Relaxed structures: Al2O3

The amount of V in Al2O3 was varied, by putting it in place of one Al atom in cells of 40 and 20 atoms. In each cell the atoms and the lattice relaxed.

V substituting for Al in Al2O3 (Pbcn), 6.25% V, spin-polarized, relaxed in HSE06:
40
Lattice="-0.0173 4.8151 4.9547 -0.0173 -4.8069 4.9467 7.0274 0 -0.0246" pbc="T T T"
O 6.969 -0.264 1.261
O 2.413 -0.502 1.937
O 1.066 1.904 2.054
Al 4.278 -1.211 2.301
Al 6.228 1.195 2.325
Al 0.762 -1.191 2.636
Al 2.74 1.214 2.621
O 5.939 -1.898 2.973
O 4.572 0.513 2.964
O 3.505 -2.159 3.684
O 6.995 0.253 3.706
O 3.499 2.643 3.692
O 1.096 -1.808 4.433
O 2.422 0.533 4.432
O 1.064 2.934 4.48
Al 4.263 -3.596 4.764
Al 6.24 -1.178 4.775
Al 4.261 1.219 4.781
Al 6.235 3.608 4.787
V 0.782 -3.615 5.118
Al 2.751 -1.193 5.079
Al 0.755 1.196 5.109
Al 2.741 3.596 5.083
O 5.902 -2.898 5.444
O 4.573 -0.51 5.433
O 5.921 1.892 5.443
O 4.576 4.296 5.438
O 3.471 -2.65 6.156
O 7.004 -0.234 6.169
O 3.492 2.179 6.167
O 2.414 -0.513 6.889
O 1.06 1.888 6.94
Al 6.234 1.198 7.246
Al 4.251 -1.208 7.253
Al 2.743 1.212 7.545
Al 0.742 -1.184 7.586
O 5.899 -1.894 7.914
O 4.584 0.525 7.89
O 6.978 0.199 8.622
O 2.473 0.489 9.308

V substituting for Al in Al2O3 (Pbcn), 6.25% V, spin-polarized, relaxed in PBEsol:
40
Lattice="-0.0173 4.8319 4.9674 -0.0165 -4.828 4.9637 7.0494 -0.0006 -0.024" pbc="T T T"
O 6.993 -0.261 1.261
O 2.424 -0.511 1.945
O 1.066 1.906 2.051
Al 4.294 -1.218 2.309
Al 6.246 1.199 2.326
Al 0.769 -1.193 2.642
Al 2.744 1.216 2.623
O 5.959 -1.904 2.984
O 4.587 0.515 2.975
O 3.516 -2.17 3.697
O 7.02 0.25 3.715
O 3.508 2.652 3.703
O 2.43 0.531 4.443
O 1.096 -1.823 4.452
O 1.065 2.941 4.489
Al 4.279 -3.614 4.78
Al 6.257 -1.189 4.792
Al 4.277 1.222 4.794
Al 6.253 3.62 4.801
V 0.782 -3.624 5.13
Al 2.759 -1.204 5.097
Al 0.762 1.196 5.123
Al 2.74 3.612 5.098
O 5.92 -2.914 5.467
O 4.588 -0.516 5.453
O 5.942 1.895 5.461
O 4.588 4.309 5.455
O 3.487 -2.663 6.178
O -0.021 -0.238 6.215
O 3.503 2.183 6.185
O 2.423 -0.52 6.909
O 1.062 1.893 6.958
Al 4.27 -1.217 7.278
Al 6.252 1.201 7.27
Al 0.751 -1.193 7.609
Al 2.747 1.215 7.568
O 5.922 -1.902 7.943
O 4.6 0.524 7.918
O 7.007 0.2 8.654
O 2.476 0.491 9.335

V substituting for Al in Al2O3 (Pbcn), 6.25% V, spin-polarized, relaxed in r2SCAN:
40
Lattice="-0.0185 4.8231 4.9619 -0.0165 -4.8151 4.9542 7.0422 -0.0014 -0.0249" pbc="T T T"
O 6.983 -0.267 1.263
O 2.418 -0.504 1.941
O 1.068 1.906 2.059
Al 4.287 -1.214 2.305
Al 6.242 1.196 2.325
Al 0.764 -1.191 2.638
Al 2.745 1.214 2.622
O 5.952 -1.903 2.978
O 4.582 0.513 2.967
O 3.512 -2.162 3.689
O 7.009 0.253 3.711
O 3.505 2.648 3.697
O 1.098 -1.809 4.444
O 2.426 0.532 4.438
O 1.066 2.937 4.487
Al 4.271 -3.605 4.772
Al 6.251 -1.182 4.783
Al 4.269 1.221 4.788
Al 6.248 3.612 4.796
V 0.784 -3.616 5.119
Al 2.759 -1.196 5.087
Al 0.757 1.197 5.115
Al 2.745 3.602 5.09
O 4.582 -0.511 5.441
O 4.585 4.301 5.447
O 5.908 -2.902 5.454
O 5.933 1.894 5.452
O 3.477 -2.656 6.165
O 7.019 -0.237 6.18
O 3.498 2.18 6.176
O 2.419 -0.515 6.899
O 1.062 1.891 6.953
Al 4.261 -1.211 7.266
Al 6.246 1.2 7.258
Al 0.745 -1.187 7.597
Al 2.749 1.213 7.555
O 5.912 -1.899 7.927
O 4.596 0.524 7.9
O 6.994 0.197 8.636
O 2.483 0.487 9.318

V substituting for Al in Al2O3 (Pbcn), 12.5% V, spin-polarized, relaxed in HSE06:
20
Lattice="0.0008 4.8291 0.0078 -0.0332 0.008 4.9685 7.0525 0.0013 -0.0473" pbc="T T T"
Al 2.791 3.623 0.114
V 0.803 1.197 0.174
O 5.936 1.912 0.488
O 4.606 4.31 0.474
O 3.498 2.174 1.195
O 6.992 4.565 1.254
O 2.424 4.324 1.924
O 1.066 1.905 2.078
Al 6.242 1.202 2.307
Al 4.281 3.616 2.301
Al 2.764 1.215 2.597
Al 0.757 3.639 2.661
O 4.595 0.521 2.935
O 5.932 2.917 2.977
O 6.989 0.21 3.677
O 3.504 2.662 3.683
O 2.491 0.505 4.361
O 1.083 3.026 4.486
Al 4.259 1.226 4.771
Al 6.238 3.637 4.789

V substituting for Al in Al2O3 (Pbcn), 12.5% V, spin-polarized, relaxed in PBEsol:
20
Lattice="-0.0014 4.8456 0.0043 -0.0314 0.0045 4.9801 7.0713 -0.0019 -0.0448" pbc="T T T"
Al 2.79 3.635 0.117
V 0.796 1.21 0.162
O 5.95 1.914 0.494
O 4.616 4.322 0.477
O 3.512 2.178 1.201
O 7.013 4.584 1.252
O 2.433 4.328 1.929
O 1.065 1.907 2.075
Al 6.262 1.205 2.308
Al 4.296 3.623 2.308
Al 2.763 1.214 2.599
Al 0.767 3.65 2.658
O 4.613 0.52 2.949
O 5.952 2.928 2.986
O 7.024 0.205 3.689
O 3.51 2.667 3.694
O 2.494 0.502 4.371
O 1.079 3.022 4.5
Al 4.271 1.224 4.782
Al 6.251 3.64 4.801

V substituting for Al in Al2O3 (Pbcn), 12.5% V, spin-polarized, relaxed in r2SCAN:
20
Lattice="-0.0016 4.8375 0.0073 -0.0336 0.0075 4.9743 7.0699 -0.0023 -0.0478" pbc="T T T"
Al 2.797 3.628 0.114
V 0.803 1.206 0.165
O 5.942 1.915 0.49
O 4.616 4.315 0.474
O 3.504 2.174 1.196
O 7.006 4.57 1.256
O 2.428 4.328 1.925
O 1.067 1.907 2.086
Al 6.259 1.202 2.306
Al 4.29 3.62 2.305
Al 2.769 1.213 2.597
Al 0.759 3.645 2.661
O 4.61 0.52 2.937
O 5.946 2.919 2.981
O 7.009 0.204 3.682
O 3.51 2.666 3.687
O 2.503 0.5 4.361
O 1.083 3.032 4.498
Al 4.266 1.224 4.776
Al 6.248 3.639 4.797
